Relaxed structures: Zr2Se3Te

Sheets with different numbers of (100) layers were taken from layered Zr2Se3Te, stacked as in the bulk. Indices refer to the conventional cell of the ordered crystal (Cm). On the hexagonal axes of the simpler crystal in which Se and Te aren't told apart, (100) is of the type {0001}. Each sheet stands free in vacuum, and its atoms and in-plane lattice relaxed.

A sheet of Zr2Se3Te (Cm), 1 layer, relaxed in PBE+D3(BJ) (VASP):
6
Lattice="6.5685 0 0 0 3.7834 0 0 0 16.4683" pbc="T T F"
Se 2.201 0 6.51
Se 5.458 1.892 6.533
Zr 0.027 0 8.082
Zr 3.258 1.892 8.065
Se 1.088 1.892 9.673
Te 4.389 0 9.983

A sheet of Zr2Se3Te (Cm), 2 layers, relaxed in PBE+D3(BJ) (VASP):
12
Lattice="6.5503 0 0 0 3.7716 0 0 0 22.7021" pbc="T T F"
Se 2.191 0 6.485
Se 5.45 1.886 6.519
Zr 3.249 1.886 8.049
Zr 0.034 0 8.076
Se 1.09 1.886 9.679
Te 4.372 0 9.949
Se 2.181 0 12.771
Se 5.495 1.886 12.757
Zr 6.544 0 14.32
Zr 3.318 1.886 14.327
Se 4.376 0 15.922
Te 1.124 1.886 16.239
